Relaxed structures: RuNi

In RuNi, every Ru atom was replaced by Al or Fe. Each began in the structure of RuNi, and the atoms and the lattice relaxed within its symmetry.

RuNi (P3m1), relaxed in PBE (VASP):
{"group": "P3m1", "cell": {"a": 2.659, "c": 12.285}, "sites": [["Ni", "1b", "1/3", "2/3", 0.4214], ["Ni", "1c", "2/3", "1/3", 0.5819], ["Ni", "1c", "2/3", "1/3", 0.9126], ["Ru", "1b", "1/3", "2/3", 0.084], ["Ru", "1b", "1/3", "2/3", 0.7455], ["Ru", "1c", "2/3", "1/3", 0.2546]]}

AlNi (P3m1), relaxed in PBE (VASP):
{"group": "P3m1", "cell": {"a": 2.747, "c": 11.831}, "sites": [["Al", "1b", "1/3", "2/3", 0.0678], ["Al", "1b", "1/3", "2/3", 0.7462], ["Al", "1c", "2/3", "1/3", 0.2668], ["Ni", "1b", "1/3", "2/3", 0.4223], ["Ni", "1c", "2/3", "1/3", 0.5883], ["Ni", "1c", "2/3", "1/3", 0.9086]]}

FeNi (P3m1), spin-polarized, unstable to distortion according to a learned potential, relaxed in PBE (VASP):
{"group": "P3m1", "cell": {"a": 2.512, "c": 12.448}, "sites": [["Fe", "1b", "1/3", "2/3", 0.0801], ["Fe", "1b", "1/3", "2/3", 0.7476], ["Fe", "1c", "2/3", "1/3", 0.2551], ["Ni", "1b", "1/3", "2/3", 0.4185], ["Ni", "1c", "2/3", "1/3", 0.5844], ["Ni", "1c", "2/3", "1/3", 0.9142]]}

FeNi (P3m1), held on the lattice of RuNi, spin-polarized, relaxed in PBE (VASP):
{"group": "P3m1", "cell": {"a": 2.659, "c": 12.285}, "sites": [["Fe", "1b", "1/3", "2/3", 0.0797], ["Fe", "1b", "1/3", "2/3", 0.7475], ["Fe", "1c", "2/3", "1/3", 0.2555], ["Ni", "1b", "1/3", "2/3", 0.4183], ["Ni", "1c", "2/3", "1/3", 0.5844], ["Ni", "1c", "2/3", "1/3", 0.9146]]}
